Al6AsPS4 (C2/m)

This crystal was built from Sc3AsS2 (P-3m1) by replacing 50% of the As by P in an ordered pattern, then replacing Sc by Al.

r2SCAN: meta-GGA DFT (our DFT code), gave the structure
PBEsol: plane-wave DFT (our DFT code), relaxed for itself
PET-MAD-S 1.6: machine-learned potential, relaxed for itself
SOGGA11: plane-wave DFT (VASP), relaxed for itself

Computing times, on virtual CPUs of a shared AMD EPYC server
Method | k-points | One run
r2SCAN (our DFT code) | 9×6×9 | 2 min on 1 CPU
PBEsol (our DFT code) | 9×6×9 | 74 s on 1 CPU
SOGGA11 (VASP) | 9×6×9 | not given
r2SCAN+SOC (our DFT code) | 9×6×9 | 2.2 min on 2 CPUs
HSE06 (our DFT code) | 9×6×9 | 54 s on 12 CPUs
PET-MAD-S 1.6 | n/a | under 1 s on 1 CPU
One run is the wall time to compute the 12-atom cell from scratch, at fixed geometry with those k-points, plus any analysis of its bands, orbitals and charges, which differs between methods.

The formation energy's elemental references include orthorhombic P and the S8 molecule. SOGGA11 is a GGA of the Minnesota family, which keeps the gradient expansion to second order and was otherwise fitted to molecules. The density of states is a broadened average over interpolated bands, and can be 20% or more from the value at the Fermi level itself.

The crystal is monoclinic (C2/m). Its primitive cell in extended XYZ format, in Å:
12
Lattice="-3.6496 0 0 0 6.3188 0.0007 1.8248 -3.1603 -8.9082" pbc="T T T"
S -1.825 5.261 -1.377
S 0 2.107 -1.391
S 0 -2.108 -7.517
S -1.825 1.056 -7.53
Al 0 6.29 -0.015
Al 0 0.028 -8.893
Al -1.825 -1.105 -5.855
Al 0 2.155 -5.819
Al 0 4.163 -3.088
Al -1.825 1.104 -3.053
P -1.825 3.159 -4.454
As 0 0 -4.454

Property | r2SCAN | PBEsol | PET-MAD-S 1.6 | SOGGA11
Formation energy (eV/atom) | −0.569 | −0.572 | −0.614 | −0.666
Volume per atom (Å³) | 17.12 | 16.80 | 16.90 | 16.87
Bulk modulus (GPa) | n/a | 86 | 87 | n/a
Density of states within 0.4 eV of E_F (states/eV per atom) | 0.26 | 0.27 | n/a | 0.27
Shear modulus (GPa) | n/a | 39 | 42 | n/a
Debye temperature from elasticity (K) | n/a | 446 | 468 | n/a

It has no band gap in r2SCAN. It has none in HSE06 either.

At 0 K, r2SCAN finds no imaginary vibration at the zone centre.